Ga3Al2As3Bi2 (R3m)

This crystal was derived from Ga3Al2Sb3Bi2 (R3m; itself made from GaSb by substitution) by replacing Sb by As.

The geometry is from PBEsol (VASP, 520 eV cutoff) under symmetry constraints. Values from the machine-learned potential MACE-MPA-0 follow a separate relaxation.

Computing times, on virtual CPUs of a shared server
Method | k-points | One run
PBEsol (VASP) | 9×9×9 | 2.9 min on 12 CPUs
r2SCAN (VASP) | 9×9×9 | 9.4 min on 16 CPUs
MACE-MPA-0 | n/a | under 1 s on 1 CPU
One run is the wall time to compute the 10-atom cell from scratch, at fixed geometry with those k-points, plus any analysis of its bands, orbitals and charges, which differs between methods.

The crystal is trigonal (R3m). Its primitive cell in JSON:
{"lattice_angstrom": [[2.098, -3.6339, 0.0], [2.098, 3.6339, 0.0], [-2.098, 1.2113, 17.2338]], "species": ["Al", "Al", "Ga", "Ga", "Ga", "As", "As", "As", "Bi", "Bi"], "fractional": [[0.21, 0.605, 0.815], [0.6051, 0.8026, 0.4077], [0.0004, 0.0002, 0.0006], [0.3956, 0.1978, 0.5934], [0.7907, 0.3953, 0.186], [0.3051, 0.6525, 0.9576], [0.7003, 0.8502, 0.5505], [0.0958, 0.0479, 0.1437], [0.5009, 0.2504, 0.7513], [0.8961, 0.4481, 0.3442]]}

At 0 K, MACE-MPA-0 finds no imaginary vibration in a supercell of 40 atoms.

Formation energy (eV/atom): PBEsol gives −0.094, MACE-MPA-0 gives −0.150
Volume per atom (Å³): PBEsol gives 26.28, MACE-MPA-0 gives 27.60
Bulk modulus (GPa): MACE-MPA-0 gives 47

It has no band gap in PBEsol.